Relaxed structures: SnPtSe4

In SnPtSe4, every Sn atom was replaced by V, Zr or Hf. Each began in the structure of SnPtSe4, and the atoms and the lattice relaxed within its symmetry.

VPtSe4 (P-3m1), held on the lattice of SnPtSe4, spin-polarized, relaxed in PBE+D3(BJ):
{"group": "P-3m1", "cell": {"a": 3.811, "c": 10.76}, "sites": [["Pt", "1b", 0, 0, 0.5], ["Se", "2d", "1/3", "2/3", 0.3816], ["Se", "2d", "1/3", "2/3", 0.8737], ["V", "1a", 0, 0, 0]]}
